Relaxed structures: WMoN2

Biaxial strain was applied to WMoN2 in the (010) plane. Positive strain is tensile. Indices refer to the conventional cell of the ordered crystal (Pmc21). On the hexagonal axes of the simpler crystal in which Mo and W aren't told apart, (010) is of the type {10-10}. The atoms and the rest of the lattice relaxed, so that the only stress is the imposed one.

WMoN2 (Pmc21), relaxed in rSCAN (VASP):
{"group": "Pmc2_1", "cell": {"a": 2.851, "b": 4.998, "c": 5.654}, "sites": [["Mo", "2b", 0.5, 0.4751, 0.4887], ["N", "2a", 0, 0.3274, 0.2236], ["N", "2b", 0.5, 0.1628, 0.7582], ["W", "2a", 0, 0.0273, 0.493]]}

WMoN2 (Pmc21), relaxed in WC (SIESTA):
{"group": "Pmc2_1", "cell": {"a": 2.848, "b": 4.958, "c": 5.681}, "sites": [["Mo", "2b", 0.5, 0.4849, 0.4918], ["N", "2a", 0, 0.3291, 0.2285], ["N", "2b", 0.5, 0.1628, 0.7529], ["W", "2a", 0, 0.0174, 0.4904]]}

WMoN2 (Pmc21), -0.8% biaxial strain in the (010) plane, relaxed in PBEsol (VASP):
{"group": "Pmc2_1", "cell": {"a": 2.815, "b": 4.969, "c": 5.627}, "sites": [["Mo", "2b", 0.5, 0.4848, 0.4916], ["N", "2a", 0, 0.3276, 0.2285], ["N", "2b", 0.5, 0.1651, 0.7528], ["W", "2a", 0, 0.0174, 0.4905]]}

WMoN2 (Pmc21), -0.8% biaxial strain in the (010) plane, relaxed in WC (SIESTA):
{"group": "Pmc2_1", "cell": {"a": 2.826, "b": 4.994, "c": 5.636}, "sites": [["Mo", "2b", 0.5, 0.4834, 0.491], ["N", "2a", 0, 0.327, 0.2273], ["N", "2b", 0.5, 0.1649, 0.7541], ["W", "2a", 0, 0.0189, 0.491]]}

WMoN2 (Pmc21), -1.6% biaxial strain in the (010) plane, relaxed in PBEsol (VASP):
{"group": "Pmc2_1", "cell": {"a": 2.792, "b": 5.007, "c": 5.582}, "sites": [["Mo", "2b", 0.5, 0.4833, 0.4909], ["N", "2a", 0, 0.3254, 0.2272], ["N", "2b", 0.5, 0.1674, 0.7542], ["W", "2a", 0, 0.0191, 0.4912]]}

WMoN2 (Pmc21), -1.6% biaxial strain in the (010) plane, relaxed in WC (SIESTA):
{"group": "Pmc2_1", "cell": {"a": 2.803, "b": 5.034, "c": 5.59}, "sites": [["Mo", "2b", 0.5, 0.4814, 0.4901], ["N", "2a", 0, 0.3248, 0.2259], ["N", "2b", 0.5, 0.1673, 0.7556], ["W", "2a", 0, 0.0209, 0.4919]]}

WMoN2 (Pmc21), -2.4% biaxial strain in the (010) plane, relaxed in PBEsol (VASP):
{"group": "Pmc2_1", "cell": {"a": 2.769, "b": 5.049, "c": 5.536}, "sites": [["Mo", "2b", 0.5, 0.4813, 0.49], ["N", "2a", 0, 0.3231, 0.2256], ["N", "2b", 0.5, 0.1698, 0.7559], ["W", "2a", 0, 0.0211, 0.492]]}

WMoN2 (Pmc21), -2.4% biaxial strain in the (010) plane, relaxed in rSCAN (VASP):
{"group": "Pmc2_1", "cell": {"a": 2.782, "b": 5.114, "c": 5.519}, "sites": [["Mo", "2b", 0.5, 0.4716, 0.4869], ["N", "2a", 0, 0.3215, 0.2202], ["N", "2b", 0.5, 0.1688, 0.7616], ["W", "2a", 0, 0.0308, 0.4947]]}

WMoN2 (Pmc21), -2.4% biaxial strain in the (010) plane, relaxed in WC (SIESTA):
{"group": "Pmc2_1", "cell": {"a": 2.78, "b": 5.076, "c": 5.545}, "sites": [["Mo", "2b", 0.5, 0.4794, 0.4892], ["N", "2a", 0, 0.3225, 0.2243], ["N", "2b", 0.5, 0.1696, 0.7573], ["W", "2a", 0, 0.0228, 0.4927]]}

WMoN2 (Pmc21), -2.4% biaxial strain in the (010) plane, other dimensions held, relaxed in PBEsol (VASP):
{"group": "Pmc2_1", "cell": {"a": 2.769, "b": 4.933, "c": 5.536}, "sites": [["Mo", "2b", 0.5, 0.486, 0.491], ["N", "2a", 0, 0.3266, 0.2288], ["N", "2b", 0.5, 0.1674, 0.7526], ["W", "2a", 0, 0.016, 0.4911]]}

WMoN2 (Pmc21), -2.4% biaxial strain in the (010) plane, other dimensions held, relaxed in WC (SIESTA):
{"group": "Pmc2_1", "cell": {"a": 2.78, "b": 4.958, "c": 5.545}, "sites": [["Mo", "2b", 0.5, 0.4844, 0.4905], ["N", "2a", 0, 0.326, 0.2275], ["N", "2b", 0.5, 0.1672, 0.754], ["W", "2a", 0, 0.0176, 0.4916]]}
